Crystal record: MgMnSe2 (I41/amd)

This crystal was built from CaMnO2 (Fd-3m) by replacing O by Se, then replacing Ca by Mg.

Method
PBE: plane-wave DFT, gave the structure
HSE06: hybrid DFT, at the PBE geometry
SevenNet-0: machine-learned potential, relaxed for itself

Computing times, on virtual CPUs of a shared Intel Xeon (Granite Rapids) server
Method | k-points | One run
PBE | 4×4×4 | 2.6 min on 1 CPU
r2SCAN+rVV10 | 4×4×4 | 4.3 min on 2 CPUs
HSE06 | 2×2×2 | 7 min on 2 CPUs
SevenNet-0 | n/a | under 1 s on 1 CPU
One run is the wall time to compute the 16-atom cell from scratch, at fixed geometry with those k-points, plus any analysis of its bands, orbitals and charges, which differs between methods.

To within 0.02 Å, the relaxed crystal has the higher symmetry Fd-3m. In a test of crystals so near a higher symmetry, about one in twenty had stopped over 1 meV per atom short of its minimum. The formation energy's elemental references include antiferromagnetic fcc Mn. Bulk MgMnSe2 was computed with one antiparallel order, which can lower its symmetry. At its relaxed geometry under PBE, the parallel order ends about 35 meV per magnetic atom higher, and no other order was tried.

Properties
Property | Method and value
Band gap (eV) | PBE gives 0.86, HSE06 gives 2.08
Formation energy (eV/atom) | PBE gives −0.796, SevenNet-0 gives −0.794
Volume per atom (Å³) | PBE gives 20.47, SevenNet-0 gives 20.74
Bulk modulus (GPa) | SevenNet-0 gives 63

In PBE the gap is nearly direct; the valence edge is mainly Mn d and Se p; the conduction edge is mainly Mn s and Mg s.

Stability
At 0 K, SevenNet-0 finds no imaginary vibration at the zone centre.

Structure
The crystal is tetragonal (I41/amd). Its primitive cell in fractional coordinates:
a, b, c = 7.733, 7.739, 7.739 Å; α, β, γ = 59.94°, 60.03°, 60.03°
Se 0.3777 0.3759 0.3759
Se 0.8704 0.3759 0.3759
Se 0.3759 0.8704 0.3777
Se 0.3759 0.3777 0.8704
Se 0.3796 0.8741 0.8741
Se 0.8723 0.8741 0.8741
Se 0.8741 0.8723 0.3796
Se 0.8741 0.3796 0.8723
Mg 0.125 0.125 0.125
Mg 0.125 0.125 0.625
Mg 0.125 0.625 0.125
Mg 0.625 0.125 0.125
Mn 0.625 0.625 0.125
Mn 0.625 0.125 0.625
Mn 0.125 0.625 0.625
Mn 0.625 0.625 0.625